Relaxed structures: Mg2Si2P3As

In Mg2Si2P3As, every As atom was replaced by Sb or Bi. Each began in the structure of Mg2Si2P3As, and the atoms and the lattice relaxed within its symmetry.

Mg2Si2P3As (C2), relaxed in MS1 (VASP):
{"group": "C2", "cell": {"a": 11.84, "b": 5.743, "c": 5.787, "beta": 118.66}, "sites": [["As", "2a", 0, 0.295, 0], ["Mg", "4c", 0.1291, 0.0011, 0.8718], ["P", "2b", 0, 0.7181, 0.5], ["P", "4c", 0.2496, 0.7609, 0.294], ["Si", "4c", 0.1272, 0.5137, 0.3828]]}

Mg2Si2P3Sb (C2), relaxed in MS1 (VASP):
{"group": "C2", "cell": {"a": 11.988, "b": 5.828, "c": 5.952, "beta": 117.93}, "sites": [["Mg", "4c", 0.1382, 0.985, 0.8666], ["P", "2b", 0, 0.7248, 0.5], ["P", "4c", 0.2496, 0.7655, 0.2968], ["Sb", "2a", 0, 0.2883, 0], ["Si", "4c", 0.1313, 0.5251, 0.3977]]}

Mg2Si2P3Bi (C2), relaxed in PBEsol (our DFT code):
{"group": "C2", "cell": {"a": 11.821, "b": 5.854, "c": 6.049, "beta": 118.47}, "sites": [["Bi", "2a", 0, 0.2719, 0], ["Mg", "4c", 0.1489, 0.9781, 0.8617], ["P", "2b", 0, 0.7285, 0.5], ["P", "4c", 0.2468, 0.7748, 0.2964], ["Si", "4c", 0.1308, 0.529, 0.3964]]}

Mg2Si2P3Bi (C2), relaxed in r2SCAN+D4 (our DFT code):
{"group": "C2", "cell": {"a": 11.912, "b": 5.836, "c": 6.004, "beta": 118.09}, "sites": [["Bi", "2a", 0, 0.2746, 0], ["Mg", "4c", 0.1454, 0.9798, 0.8623], ["P", "2b", 0, 0.7282, 0.5], ["P", "4c", 0.2479, 0.772, 0.296], ["Si", "4c", 0.1313, 0.529, 0.3979]]}

Mg2Si2P3Bi (C2), relaxed in MS1 (VASP):
{"group": "C2", "cell": {"a": 12.0, "b": 5.843, "c": 6.02, "beta": 117.88}, "sites": [["Bi", "2a", 0, 0.2777, 0], ["Mg", "4c", 0.1441, 0.9799, 0.8626], ["P", "2b", 0, 0.7275, 0.5], ["P", "4c", 0.2481, 0.7708, 0.2969], ["Si", "4c", 0.1316, 0.5289, 0.3995]]}

Mg2Si2P3Sb (C2), held on the lattice of Mg2Si2P3As, relaxed in r2SCAN (our DFT code):
{"group": "C2", "cell": {"a": 11.771, "b": 5.752, "c": 5.789, "beta": 118.87}, "sites": [["Mg", "4c", 0.1404, 0.9875, 0.8645], ["P", "2b", 0, 0.7248, 0.5], ["P", "4c", 0.248, 0.7668, 0.2928], ["Sb", "2a", 0, 0.2797, 0], ["Si", "4c", 0.1308, 0.5255, 0.3957]]}

Mg2Si2P3Sb (C2), held on the lattice of Mg2Si2P3As, relaxed in PBEsol (our DFT code):
{"group": "C2", "cell": {"a": 11.676, "b": 5.763, "c": 5.806, "beta": 119.2}, "sites": [["Mg", "4c", 0.1429, 0.9873, 0.8627], ["P", "2b", 0, 0.7242, 0.5], ["P", "4c", 0.2466, 0.7697, 0.2922], ["Sb", "2a", 0, 0.2758, 0], ["Si", "4c", 0.1302, 0.5251, 0.3938]]}

Mg2Si2P3Sb (C2), held on the lattice of Mg2Si2P3As, relaxed in MS1 (VASP):
{"group": "C2", "cell": {"a": 11.838, "b": 5.744, "c": 5.787, "beta": 118.68}, "sites": [["Mg", "4c", 0.1399, 0.9873, 0.8644], ["P", "2b", 0, 0.7245, 0.5], ["P", "4c", 0.2481, 0.7662, 0.2933], ["Sb", "2a", 0, 0.2808, 0], ["Si", "4c", 0.131, 0.526, 0.3972]]}
